Relaxed structures: Ga2SeS

Biaxial strain was applied to Ga2SeS in the (0001) plane. Positive strain is tensile. Indices refer to the conventional cell of the ordered crystal (P-6m2). The atoms and the rest of the lattice relaxed, so that the only stress is the imposed one.

Ga2SeS (P-6m2), -0.5% biaxial strain in the (0001) plane, relaxed in PBE+D3(BJ) (VASP):
{"group": "P-6m2", "cell": {"a": 3.663, "c": 15.659}, "sites": [["Ga", "2h", "1/3", "2/3", 0.4218], ["Ga", "2i", "2/3", "1/3", 0.0778], ["S", "2g", 0, 0, 0.3545], ["Se", "2h", "1/3", "2/3", 0.1562]]}

Ga2SeS (P-6m2), -1% biaxial strain in the (0001) plane, relaxed in PBE+D3(BJ) (VASP):
{"group": "P-6m2", "cell": {"a": 3.645, "c": 15.704}, "sites": [["Ga", "2h", "1/3", "2/3", 0.422], ["Ga", "2i", "2/3", "1/3", 0.0776], ["S", "2g", 0, 0, 0.3544], ["Se", "2h", "1/3", "2/3", 0.1563]]}

Ga2SeS (P-6m2), -1.5% biaxial strain in the (0001) plane, relaxed in PBE+D3(BJ) (VASP):
{"group": "P-6m2", "cell": {"a": 3.627, "c": 15.75}, "sites": [["Ga", "2h", "1/3", "2/3", 0.4223], ["Ga", "2i", "2/3", "1/3", 0.0773], ["S", "2g", 0, 0, 0.3542], ["Se", "2h", "1/3", "2/3", 0.1564]]}

Ga2SeS (P-6m2), -1.5% biaxial strain in the (0001) plane, other dimensions held, relaxed in PBE+D3(BJ) (VASP):
{"group": "P-6m2", "cell": {"a": 3.627, "c": 15.61}, "sites": [["Ga", "2h", "1/3", "2/3", 0.4217], ["Ga", "2i", "2/3", "1/3", 0.0779], ["S", "2g", 0, 0, 0.3532], ["Se", "2h", "1/3", "2/3", 0.1575]]}
